Relaxed structures: VMn2Al

In VMn2Al, every Mn atom was replaced by Fe or Co. Each began in the structure of VMn2Al, and the atoms and the lattice relaxed within its symmetry.

VMn2Al (Fm-3m), spin-polarized, relaxed in BLYP (VASP) (doubtful):
{"group": "Fm-3m", "cell": {"a": 5.873}, "sites": [["Al", "4a", 0, 0, 0], ["Mn", "8c", 0.25, 0.25, 0.25], ["V", "4b", 0, 0, 0.5]]}

VMn2Al (Fm-3m), spin-polarized, relaxed in LDA (CP2K) (doubtful):
{"group": "Fm-3m", "cell": {"a": 5.671}, "sites": [["Al", "4a", 0, 0, 0], ["Mn", "8c", 0.25, 0.25, 0.25], ["V", "4b", 0, 0, 0.5]]}

VFe2Al (Fm-3m), relaxed in BLYP (VASP):
{"group": "Fm-3m", "cell": {"a": 5.763}, "sites": [["Al", "4a", 0, 0, 0], ["Fe", "8c", 0.25, 0.25, 0.25], ["V", "4b", 0, 0, 0.5]]}

VCo2Al (Fm-3m), spin-polarized, relaxed in BLYP (VASP):
{"group": "Fm-3m", "cell": {"a": 5.816}, "sites": [["Al", "4a", 0, 0, 0], ["Co", "8c", 0.25, 0.25, 0.25], ["V", "4b", 0, 0, 0.5]]}
